Orthorhombic CsRbNiBr5 from first principles

This crystal was built from Cs2NiCl5 (I4mm) by replacing 50% of the Cs by Rb in an ordered pattern, then replacing Cl by Br.

How was it computed?
VASP relaxed the cell in HSE06, with PBE PAW potentials (Ni, Br, Rb_sv, Cs_sv), a 520 eV cutoff, Gaussian smearing of 0.1 eV, 25% exact exchange screened at 0.2 1/Å, and energies, forces and stresses corrected to twice the k-points along each axis by r2SCAN's change. A copy was also relaxed with r2SCAN (VASP) and PBEsol (GPAW).

Computing times, on virtual CPUs of a shared Intel Xeon server
Method | k-points | One run
HSE06 (VASP) | 2×2×2 | not given
PBEsol (GPAW) | 7×7×7 | 7.5 min on 8 CPUs
r2SCAN (VASP) | 7×7×7 | not given
PBEsol+DMFT (w2dynamics) | 6×6×6 | not given
One run is the wall time to compute the 8-atom cell from scratch, at fixed geometry with those k-points, plus any analysis of its bands, orbitals and charges, which differs between methods. Semilocal runs correct the energies, forces and stresses of HSE06 (VASP) for a coarse k-mesh, and a single run's time leaves them out. DMFT's k-points and times are for primitive cells, which can have fewer atoms, and one run covers its bands and all the iterations of its loop.

The formation energy's elemental references include the Br2 molecule. The HSE06 k-mesh is coarse, which can put its gap about 0.1 eV off. The spins were started parallel, and another order may lie lower.

Where are the atoms?
Orthorhombic, Imm2 (No. 44), with a = 7.604 Å, b = 7.766 Å, c = 10.226 Å
Br 2a (0, 0, 0.9809), 8e (0.219, 0.215, 0.2552)
Ni 2a (0, 0, 0.2213)
Rb 2b (0, 1/2, 0.4989)
Cs 2b (0, 1/2, 0.0052)

Ni has 5 Br at 2.38 to 2.46 Å.

What does the calculation predict?
Property | HSE06 | r2SCAN | PBEsol
Band gap (eV) | 1.09 | 0.55 | 0.21
Formation energy (eV/atom) | −1.303 | −1.378 | −1.203
Spin moment per atom (μB) | 0.12 | 0.12 | 0.12
Volume per atom (Å³) | 37.74 | 36.19 | 34.18
Harmonic-mean electron mass (m_e) | n/a | 2.214 | n/a
Harmonic-mean hole mass (m_e) | n/a | 1.39 | n/a

In HSE06 the valence edge is mainly Br p. Dynamical mean-field theory (PBEsol+DMFT in w2dynamics; U = 8.9 eV and J = 0.93 eV on Ni d; a static U of 3 eV on Br p) describes the paramagnet at 600 K. Such results depend on U and J, and a gap is typically 0.6 eV off. The paramagnet is an insulator, whose states are 44% Ni d just below the gap and 26% just above. It has a gap of about 0.4 eV and unscreened d moments of up to 1.1 μB.